Relaxed structures: Si7Ge

In Si7Ge, one Ge atom in 4 was replaced by Ga or As. All runs used one cell of 32 atoms, in which the atoms and the lattice relaxed.

Ga substituting for Ge in Si7Ge (Cm), 1 in 4, relaxed in PBEsol (GPAW):
32
Lattice="3.848 6.6634 0.0019 -3.848 6.6634 0.0019 3.848 0.0036 12.7595" pbc="T T T"
Ge 0 2.213 0.41
Si -1.924 5.559 0.42
Si 1.924 5.559 0.394
Ge 0 8.876 0.412
Si 0 2.214 2.812
Si -1.924 5.559 2.795
Si 1.924 5.559 2.77
Si 0 8.878 2.814
Si 0.01 4.438 3.583
Si -1.924 7.783 3.615
Si 1.924 7.772 3.61
Si -0.01 11.102 3.584
Si -0.009 4.42 5.932
Si 3.857 4.42 5.932
Si 1.924 1.137 5.965
Si 1.924 7.802 5.981
Ge 1.924 5.536 6.783
Si -0.012 8.897 6.78
Si 3.86 8.897 6.78
Ga 1.924 12.219 6.825
Si 3.843 2.232 9.159
Si 1.924 5.547 9.194
Si 5.772 5.551 9.211
Si 3.853 8.895 9.161
Si 3.851 4.447 9.997
Si 1.924 7.779 9.952
Si 5.772 7.774 9.968
Si 3.845 11.11 9.999
Si 1.924 7.75 12.322
Si 5.772 7.759 12.326
Si 3.84 4.468 12.36
Si 3.856 11.131 12.362

As substituting for Ge in Si7Ge (Cm), 1 in 4, relaxed in PBEsol (GPAW):
32
Lattice="3.8583 6.6879 -0.0013 -3.8583 6.6879 -0.0013 3.8583 -0.0024 12.6491" pbc="T T T"
Ge -0.004 2.227 0.391
Si -1.929 5.576 0.388
Si 1.929 5.578 0.4
Ge 0.004 8.915 0.39
Si -0.003 2.225 2.801
Si -1.929 5.577 2.767
Si 1.929 5.577 2.776
Si 0.003 8.913 2.8
Si -0.004 4.457 3.541
Si 0.004 11.145 3.539
Si -1.929 7.803 3.558
Si 1.929 7.802 3.555
Si 1.929 1.192 5.922
Si 0.033 4.403 5.897
Si 3.825 4.403 5.897
Si 1.929 7.829 5.909
Ge 1.929 5.589 6.737
Si 0.022 8.908 6.737
Si 3.836 8.908 6.737
As 1.929 12.259 6.702
Si 3.866 2.228 9.099
Si 1.929 5.575 9.134
Si 5.787 5.567 9.132
Si 3.85 8.916 9.098
Si 5.787 7.804 9.849
Si 3.854 4.455 9.878
Si 1.929 7.8 9.883
Si 3.863 11.143 9.877
Si 3.864 4.488 12.249
Si 1.929 7.773 12.239
Si 5.787 7.764 12.217
Si 3.852 11.176 12.248
